Relaxed structures from a DFT study of Ga on As's site in As2Se3 (P21/c)

They can include metastable forms and reference structures, such as a clean host or a free molecule. Learned potentials proposed many of the starting structures, and made any amorphous part.

A periodic cell (As47GaSe72), relaxed in r2SCAN+rVV10:
120
Lattice="0.1042 9.9959 12.0943 -0.1042 9.9959 -12.0943 -12.9675 9.9959 -0.0064" pbc="T T T"
Se -2.515 12.065 -10.672
Se -6.441 15.939 -10.274
As -11.367 18.035 -9.258
As -3.966 13.057 -8.977
Se -4.579 10.916 -8.032
Se -0.2 10.916 -7.924
Se -12.773 17.013 -7.534
Se -8.431 17.027 -7.538
Se -6.699 13.84 -7.284
Se -2.421 13.789 -7.266
As -1.825 11.697 -6.257
As -6.059 11.76 -6.296
As -10.325 21.753 -6.208
As -2.699 8.232 -5.948
As -7.042 18.247 -5.926
As -11.387 18.252 -5.93
Se -2.085 6.192 -4.868
Se -10.713 16.204 -4.885
Se -6.371 16.203 -4.879
Se -2.082 16.22 -4.878
Se -0.465 12.878 -4.65
Se -4.589 12.987 -4.744
Se -8.862 12.962 -4.583
Se -8.953 22.984 -4.597
Se -4.254 9.109 -4.265
Se -12.902 19.093 -4.21
Se -8.557 19.098 -4.207
Se -4.248 19.13 -4.227
As -4.831 7.01 -3.215
As -0.487 6.969 -3.215
As -9.143 16.976 -3.216
As -4.803 17.012 -3.213
As -0.522 17.023 -3.201
As -5.786 11.937 -2.939
As -10.292 11.971 -2.865
As -10.38 21.974 -2.877
As -6.038 21.986 -2.881
Ga -1.589 12.419 -2.59
Se -2.27 4.118 -1.889
Se -6.39 13.998 -1.859
Se -10.859 14.098 -1.874
Se -10.953 24.087 -1.86
Se -3.727 11.275 -1.662
Se -2.286 14.474 -1.583
Se -6.238 8.041 -1.5
Se -1.892 7.974 -1.486
Se -10.554 17.978 -1.489
Se -6.229 17.996 -1.487
Se -1.888 18.109 -1.487
Se -0.105 1.229 -1.186
Se -8.713 11.177 -1.217
Se -8.799 21.195 -1.212
Se -4.462 21.22 -1.212
Se -0.128 11.191 -1.143
As -3.802 3.284 -0.184
As -8.008 13.207 -0.186
As -12.4 13.277 -0.163
As -8.15 23.256 -0.182
As -3.685 13.187 -0.105
As -12.403 23.202 -0.084
As -4.842 6.807 0.093
As -0.511 6.76 0.13
As -9.157 16.749 0.11
As -4.822 16.786 0.117
As -0.524 16.813 0.099
As -9.168 26.757 0.116
Se -4.183 8.867 1.118
Se -8.522 8.816 1.164
Se -12.802 18.803 1.165
Se -8.51 18.799 1.161
Se -4.19 18.837 1.169
Se -12.824 28.842 1.176
Se -6.681 11.967 1.45
Se -6.755 22.037 1.422
Se -11.034 12.046 1.456
Se -2.301 11.998 1.515
Se -10.97 21.998 1.505
Se -2.056 5.953 1.841
Se -10.664 15.896 1.833
Se -6.335 15.914 1.826
Se -2.028 15.952 1.827
Se -10.692 25.911 1.827
As -6.934 8.053 2.826
As -2.622 8.089 2.812
As -11.252 18.011 2.842
As -6.938 18.024 2.831
As -2.604 18.062 2.831
As -8.17 23.045 3.143
As -12.456 13.038 3.182
As -8.096 13.012 3.157
As -3.767 13.023 3.191
As -12.393 23.024 3.205
Se -8.696 10.905 4.173
Se -4.368 10.911 4.194
Se -0.025 10.91 4.208
Se -8.701 20.916 4.162
Se -4.023 7.061 4.539
Se -12.678 17.008 4.556
Se -8.343 17 4.551
Se -4 17.021 4.55
Se -10.851 13.801 4.826
Se -6.538 13.807 4.827
Se -2.212 13.818 4.86
Se -10.836 23.809 4.883
As -5.896 11.764 5.897
As -1.551 11.769 5.91
As -10.183 21.752 5.915
As -6.957 18.238 6.148
As -2.63 8.271 6.154
As -11.27 18.226 6.151
Se -10.636 16.18 7.217
Se -6.283 16.199 7.206
Se -4.511 12.998 7.497
Se -0.161 12.996 7.512
Se -12.774 19.115 7.86
Se -8.469 19.08 7.866
As -9.055 16.965 8.877
As -1.573 11.987 9.232
Se -6.523 14.112 10.201
Se -10.447 17.995 10.603

A periodic cell (As23GaSe36, charge -2), relaxed in r2SCAN+rVV10:
60
Lattice="0 9.9959 0 0.1042 0 12.0943 12.9675 0 0.0064" pbc="T T T"
As 12.334 6.742 0.125
As 3.743 6.766 0.141
As 8.072 6.807 0.144
Se 0.054 8.822 1.159
Se 4.372 8.841 1.162
Se 8.706 8.875 1.18
Se 2.003 2.026 1.415
Se 6.282 2.035 1.426
Se 10.603 2.03 1.473
Se 2.215 5.93 1.832
Se 6.553 5.972 1.865
Se 10.814 5.978 1.871
As 1.597 8.064 2.837
As 5.949 8.101 2.841
As 10.273 8.114 2.865
As 0.61 3.017 3.114
As 4.808 3.003 3.138
As 9.225 3.021 3.227
Se 0.047 0.919 4.144
Se 4.27 0.922 4.203
Se 8.578 0.93 4.248
Se 0.217 7.039 4.571
Se 4.567 7.083 4.578
Se 8.877 7.075 4.584
Se 2.244 3.906 4.695
Se 6.378 3.853 4.814
Se 10.788 3.768 4.897
As 7.003 1.835 5.905
As 2.647 1.889 5.896
As 11.593 1.792 6.074
As 1.613 8.256 6.178
As 5.971 8.289 6.19
As 10.298 8.271 6.197
Se 2.292 6.194 7.208
Se 6.645 6.227 7.214
Se 10.911 6.191 7.234
Se 0.101 3.071 7.419
Se 4.109 3.017 7.501
Se 8.432 3.042 7.482
Se 0.108 9.093 7.895
Se 4.441 9.091 7.905
Se 8.803 9.128 7.919
As 3.849 6.959 8.888
As 8.2 7.003 8.907
As 12.467 6.971 8.909
Ga 11.292 1.91 9.061
As 2.675 1.992 9.224
As 7.097 2.02 9.24
Se 2.164 4.106 10.233
Se 6.471 4.137 10.232
Se 10.906 4.191 10.307
Se 2.449 7.973 10.613
Se 6.779 8.022 10.617
Se 11.088 8.032 10.62
Se 12.999 1.128 10.836
Se 4.314 1.209 10.862
Se 8.675 1.27 10.89
As 0.57 3.137 11.869
As 4.961 3.242 11.931
As 9.387 3.355 11.915

A periodic cell (As23GaSe36), relaxed in HSE06:
60
Lattice="0 9.9959 0 0.1042 0 12.0943 12.9675 0 0.0064" pbc="T T T"
As 8.104 6.796 0.146
As 3.761 6.736 0.168
As 12.402 6.787 0.158
Se 0.109 8.811 1.218
Se 4.395 8.781 1.201
Se 8.733 8.851 1.158
Se 6.211 2.003 1.469
Se 10.593 2.046 1.524
Se 1.952 2.013 1.55
Se 6.596 5.959 1.85
Se 2.228 5.92 1.858
Se 10.863 5.992 1.859
As 10.296 8.099 2.841
As 1.644 8.011 2.88
As 5.974 8.041 2.859
As 9.096 3.043 3.148
As 0.549 3.023 3.243
As 4.776 3.021 3.163
Se 8.456 0.931 4.096
Se 4.239 0.923 4.2
Se 12.867 0.933 4.229
Se 0.253 7.008 4.595
Se 4.61 7.016 4.582
Se 8.929 7.065 4.566
Se 6.33 3.805 4.826
Se 2.138 3.779 4.885
Se 10.614 3.757 4.86
As 6.972 1.743 5.815
As 11.215 1.676 5.85
As 2.742 1.738 5.934
As 1.647 8.189 6.209
As 5.985 8.198 6.206
As 10.331 8.21 6.191
Se 2.292 6.154 7.264
Se 6.676 6.174 7.25
Se 10.947 6.178 7.261
Se 8.426 2.938 7.371
Se 12.585 2.801 7.46
Se 4.143 2.899 7.554
Se 0.141 9.046 7.899
Se 4.464 9.012 7.906
Se 8.776 9.07 7.856
As 3.866 6.917 8.912
As 8.22 6.988 8.914
As 12.511 6.966 8.926
As 7.277 1.883 9.18
As 2.726 1.923 9.271
Ga 11.483 2.392 9.538
Se 6.644 3.927 10.239
Se 2.161 4.021 10.281
Se 9.322 1.276 10.452
Se 10.809 4.458 10.541
Se 2.495 7.93 10.637
Se 6.813 7.972 10.627
Se 11.172 8.042 10.64
Se 4.313 1.148 10.903
Se 12.932 1.177 11.001
As 5.014 3.184 11.892
As 0.671 3.189 12.025
As 9.358 3.197 11.961

A periodic cell (As23GaSe36, charge -1, net moment 1 μB), relaxed in HSE06:
60
Lattice="0 9.9959 0 0.1042 0 12.0943 12.9675 0 0.0064" pbc="T T T"
As 8.09 6.804 0.138
As 12.336 6.774 0.137
As 3.744 6.746 0.156
Se 0.065 8.794 1.209
Se 4.372 8.783 1.211
Se 8.695 8.855 1.178
Se 1.968 2.015 1.549
Se 6.25 1.976 1.482
Se 10.664 2.032 1.546
Se 2.204 5.908 1.834
Se 6.578 5.953 1.834
Se 10.81 5.965 1.862
As 1.594 7.989 2.868
As 5.965 8.035 2.855
As 10.247 8.075 2.861
As 0.557 3.017 3.244
As 4.824 2.996 3.176
As 9.18 3.032 3.16
Se 4.265 0.907 4.219
Se 8.545 0.892 4.176
Se 12.907 0.909 4.254
Se 0.205 6.994 4.583
Se 4.607 7.009 4.583
Se 8.885 7.051 4.582
Se 6.388 3.776 4.826
Se 10.688 3.783 4.847
Se 2.159 3.784 4.868
As 7.03 1.718 5.843
As 2.746 1.745 5.932
As 11.264 1.67 5.866
As 1.564 8.224 6.196
As 5.982 8.202 6.2
As 10.317 8.235 6.176
Se 2.226 6.179 7.263
Se 6.673 6.18 7.252
Se 10.869 6.158 7.312
Se 12.638 2.847 7.439
Se 8.466 2.964 7.378
Se 4.15 2.914 7.543
Se 8.767 9.091 7.837
Se 12.996 9.09 7.815
Se 4.44 9.019 7.884
As 3.82 6.923 8.888
As 12.437 6.937 8.924
As 8.226 6.994 8.908
As 7.335 1.916 9.199
As 2.754 1.933 9.27
Ga 11.524 2.458 9.513
Se 2.208 4.026 10.296
Se 6.691 3.951 10.275
Se 9.38 1.33 10.458
Se 10.903 4.554 10.476
Se 2.469 7.934 10.63
Se 6.8 7.978 10.618
Se 11.127 8.057 10.639
Se 4.362 1.148 10.881
Se 12.956 1.202 10.975
As 5.058 3.166 11.91
As 0.691 3.199 12.026
As 9.491 3.239 11.987

A periodic cell (As23GaSe36, charge -2), relaxed in HSE06:
60
Lattice="0 9.9959 0 0.1042 0 12.0943 12.9675 0 0.0064" pbc="T T T"
As 12.347 6.708 0.142
As 3.788 6.74 0.167
As 8.129 6.769 0.165
Se 0.091 8.762 1.158
Se 4.422 8.804 1.174
Se 8.752 8.834 1.182
Se 6.223 2.041 1.45
Se 2.023 2.039 1.456
Se 10.57 2.021 1.483
Se 2.264 5.934 1.861
Se 6.6 5.979 1.876
Se 10.833 5.96 1.877
As 1.631 8.042 2.845
As 5.998 8.088 2.847
As 10.305 8.082 2.865
As 0.626 3.022 3.135
As 4.797 3.003 3.172
As 9.217 2.999 3.231
Se 0.056 0.942 4.162
Se 4.25 0.938 4.239
Se 8.559 0.933 4.264
Se 0.27 7.046 4.588
Se 4.638 7.088 4.59
Se 8.921 7.101 4.6
Se 2.212 3.869 4.749
Se 6.374 3.82 4.826
Se 10.79 3.753 4.87
As 7.01 1.815 5.918
As 2.664 1.856 5.908
As 11.594 1.79 6.013
As 1.648 8.224 6.213
As 6.017 8.255 6.225
As 10.33 8.259 6.231
Se 2.318 6.171 7.23
Se 6.687 6.2 7.227
Se 10.945 6.179 7.229
Se 13.015 3.008 7.447
Se 4.083 2.972 7.531
Se 8.408 2.992 7.52
Se 0.115 9.04 7.898
Se 4.481 9.03 7.924
Se 8.853 9.069 7.964
As 3.888 6.911 8.892
As 8.241 6.945 8.911
As 12.482 6.934 8.914
Ga 11.284 1.738 9.094
As 2.644 1.96 9.239
As 7.057 1.987 9.263
Se 2.14 4.055 10.249
Se 6.428 4.077 10.263
Se 10.914 4.07 10.338
Se 2.512 7.908 10.623
Se 6.842 7.939 10.631
Se 11.13 7.981 10.633
Se 0.115 1.077 10.869
Se 4.274 1.194 10.876
Se 8.593 1.251 10.931
As 0.594 3.086 11.901
As 4.906 3.216 11.948
As 9.37 3.311 11.93

A periodic cell (As23GaSe36), relaxed in DD-RSH-CAM:
60
Lattice="0 9.9959 0 0.1042 0 12.0943 12.9675 0 0.0064" pbc="T T T"
As 8.105 6.798 0.148
As 3.763 6.737 0.168
As 12.402 6.789 0.159
Se 0.109 8.812 1.22
Se 4.394 8.782 1.203
Se 8.733 8.853 1.159
Se 6.21 2.002 1.469
Se 10.591 2.045 1.522
Se 1.954 2.011 1.55
Se 2.228 5.923 1.857
Se 6.597 5.962 1.85
Se 10.864 5.994 1.86
As 10.295 8.1 2.842
As 1.642 8.011 2.881
As 5.972 8.042 2.86
As 9.096 3.044 3.146
As 0.551 3.024 3.241
As 4.777 3.023 3.161
Se 8.456 0.933 4.095
Se 4.239 0.928 4.201
Se 12.866 0.937 4.227
Se 0.255 7.006 4.597
Se 4.611 7.014 4.582
Se 8.93 7.064 4.566
Se 6.33 3.805 4.824
Se 2.139 3.779 4.883
Se 10.613 3.758 4.858
As 6.972 1.745 5.814
As 11.216 1.678 5.848
As 2.74 1.74 5.934
As 1.647 8.186 6.211
As 5.984 8.195 6.208
As 10.331 8.209 6.192
Se 2.292 6.152 7.266
Se 6.676 6.172 7.251
Se 10.946 6.178 7.262
Se 8.425 2.939 7.37
Se 12.591 2.805 7.452
Se 4.142 2.901 7.554
Se 0.142 9.044 7.9
Se 4.464 9.011 7.906
Se 8.776 9.068 7.857
As 3.865 6.916 8.913
As 8.219 6.987 8.914
As 12.51 6.966 8.926
As 7.276 1.883 9.177
As 2.728 1.922 9.271
Ga 11.479 2.388 9.533
Se 6.644 3.925 10.24
Se 2.161 4.019 10.281
Se 9.314 1.272 10.456
Se 10.808 4.46 10.546
Se 2.496 7.931 10.637
Se 6.815 7.973 10.628
Se 11.174 8.045 10.64
Se 4.313 1.146 10.902
Se 12.936 1.173 11.001
As 5.015 3.181 11.891
As 0.673 3.185 12.024
As 9.356 3.196 11.961

A periodic cell (As23GaSe36, charge -1, net moment 1 μB), relaxed in DD-RSH-CAM:
60
Lattice="0 9.9959 0 0.1042 0 12.0943 12.9675 0 0.0064" pbc="T T T"
As 8.089 6.806 0.139
As 12.337 6.776 0.137
As 3.745 6.748 0.156
Se 0.065 8.794 1.211
Se 4.372 8.784 1.212
Se 8.694 8.855 1.179
Se 1.969 2.013 1.55
Se 6.249 1.974 1.483
Se 10.66 2.032 1.544
Se 2.205 5.911 1.834
Se 6.577 5.955 1.836
Se 10.811 5.969 1.862
As 1.592 7.989 2.869
As 5.964 8.037 2.857
As 10.245 8.077 2.862
As 0.559 3.019 3.242
As 4.825 2.998 3.175
As 9.179 3.035 3.159
Se 4.266 0.91 4.22
Se 8.546 0.895 4.174
Se 12.907 0.91 4.252
Se 0.206 6.993 4.584
Se 4.608 7.008 4.583
Se 8.886 7.05 4.583
Se 6.389 3.778 4.824
Se 10.688 3.785 4.844
Se 2.16 3.785 4.866
As 7.032 1.72 5.84
As 2.745 1.746 5.932
As 11.267 1.673 5.863
As 1.564 8.221 6.199
As 5.982 8.2 6.201
As 10.316 8.233 6.178
Se 2.226 6.176 7.264
Se 6.674 6.179 7.253
Se 10.868 6.157 7.313
Se 12.642 2.851 7.432
Se 8.466 2.965 7.377
Se 4.149 2.917 7.541
Se 8.766 9.089 7.837
Se 12.996 9.089 7.817
Se 4.439 9.017 7.884
As 3.818 6.922 8.889
As 12.437 6.939 8.923
As 8.225 6.992 8.909
As 7.332 1.916 9.195
As 2.757 1.932 9.268
Ga 11.521 2.452 9.509
Se 6.692 3.949 10.276
Se 2.208 4.023 10.296
Se 9.373 1.326 10.461
Se 10.901 4.551 10.484
Se 2.471 7.936 10.631
Se 6.801 7.978 10.618
Se 11.129 8.059 10.638
Se 4.362 1.146 10.88
Se 12.962 1.198 10.976
As 5.059 3.163 11.909
As 0.694 3.195 12.026
As 9.485 3.238 11.986

A periodic cell (As23GaSe36, charge -2), relaxed in DD-RSH-CAM:
60
Lattice="0 9.9959 0 0.1042 0 12.0943 12.9675 0 0.0064" pbc="T T T"
As 12.346 6.71 0.144
As 3.789 6.742 0.168
As 8.129 6.771 0.166
Se 0.089 8.764 1.161
Se 4.422 8.805 1.176
Se 8.752 8.836 1.184
Se 6.223 2.042 1.449
Se 2.021 2.037 1.454
Se 10.568 2.019 1.483
Se 2.266 5.935 1.861
Se 6.6 5.981 1.876
Se 10.831 5.961 1.877
As 1.629 8.043 2.845
As 5.997 8.089 2.848
As 10.303 8.084 2.866
As 0.628 3.02 3.134
As 4.799 3.005 3.171
As 9.217 2.999 3.232
Se 0.057 0.942 4.162
Se 4.251 0.94 4.238
Se 8.56 0.933 4.266
Se 0.271 7.046 4.588
Se 4.639 7.087 4.589
Se 8.921 7.101 4.601
Se 2.213 3.869 4.746
Se 6.374 3.822 4.825
Se 10.789 3.752 4.871
As 7.009 1.818 5.917
As 2.665 1.857 5.906
As 11.591 1.789 6.015
As 1.648 8.223 6.214
As 6.017 8.253 6.226
As 10.33 8.258 6.232
Se 2.319 6.17 7.23
Se 6.687 6.199 7.229
Se 10.945 6.179 7.23
Se 13.014 3.009 7.447
Se 4.082 2.974 7.529
Se 8.405 2.994 7.519
Se 0.111 9.04 7.896
Se 4.481 9.028 7.925
Se 8.858 9.069 7.966
As 3.887 6.91 8.893
As 8.24 6.946 8.912
As 12.48 6.935 8.914
Ga 11.288 1.744 9.094
As 2.648 1.958 9.236
As 7.057 1.986 9.262
Se 2.138 4.051 10.247
Se 6.427 4.074 10.263
Se 10.913 4.068 10.339
Se 2.513 7.908 10.624
Se 6.843 7.941 10.632
Se 11.131 7.981 10.634
Se 0.114 1.073 10.867
Se 4.275 1.193 10.874
Se 8.598 1.249 10.924
As 0.593 3.084 11.899
As 4.906 3.214 11.947
As 9.369 3.308 11.93
